AcLaTl2Te3Se (Cm)

AcLaTl2Te3Se was modelled from AcLaTl2Se4 (P2/m) by replacing 75% of the Se by Te in an ordered pattern, then rearranging the Te and Se atoms into a pattern of space group Cm.

We optimised the atoms and lattice with plane-wave HSE06 in our DFT code, keeping the symmetry. For comparison we relaxed it with r2SCAN (our DFT code).

Computing times, on virtual CPUs of a shared Intel Xeon server
Method | k-points | One run
HSE06 (our DFT code) | 4×4×4 | 3.8 min on 16 CPUs
HSE06 (VASP) | 2×2×2 | not given
r2SCAN (our DFT code) | 4×4×4 | 2.6 min on 6 CPUs
B3LYP (our DFT code) | 2×2×2 | 75 s on 4 CPUs
One run is the wall time to compute the 16-atom cell from scratch, at fixed geometry with those k-points, plus any analysis of its bands, orbitals and charges, which differs between methods. Semilocal runs correct the energies, forces and stresses of HSE06 (VASP) for a coarse k-mesh, and a single run's time leaves them out.

Spin-orbit coupling is left out of the properties listed below, though the crystal holds Ac, Te and Tl.

The crystal is monoclinic (Cm). Its primitive cell in fractional coordinates:
a, b, c = 9.345, 9.345, 9.761 Å; α, β, γ = 118.92°, 89.75°, 119.97°
Te 0.2437 0.479 0.7288
Te 0.7498 0.9851 0.7288
Te 0.7557 0.5184 0.2731
Te 0.2547 0.0174 0.2731
Te 0.7621 0.0044 0.2665
Te 0.2404 0.9886 0.729
Se 0.2794 0.5315 0.3109
Se 0.7295 0.4593 0.6888
La 0.0016 0.9984 0.5
La 0.504 0.5006 0.5046
Tl 0.0169 0.0284 0.0148
Tl 0.4864 0.4979 0.0148
Tl 0.5007 0.9988 0.9995
Tl 0.9732 0.4992 0.9724
Ac 0.0014 0.4969 0.4974
Ac 0.5005 0.996 0.4974

Property | Method and value
Band gap (eV) | HSE06 gives 1.75, r2SCAN gives 1.57
Formation energy (eV/atom) | HSE06 gives −1.393, r2SCAN gives −1.420
Volume per atom (Å³) | HSE06 gives 38.37, r2SCAN gives 38.38

In HSE06 the gap is indirect; the valence edge is mainly Te p and Tl s; the conduction edge is mainly La d and Ac d. PBEsol in our DFT code disagrees on the band gap, giving 1.00 eV. The hybrid B3LYP in our DFT code disagrees on the band gap, giving 2.31 eV.

At 0 K, the machine-learned potential PET-OMat-S finds no imaginary vibration at the zone centre. In HSE06 another ordering, of space group P1, lies 7 meV/atom lower.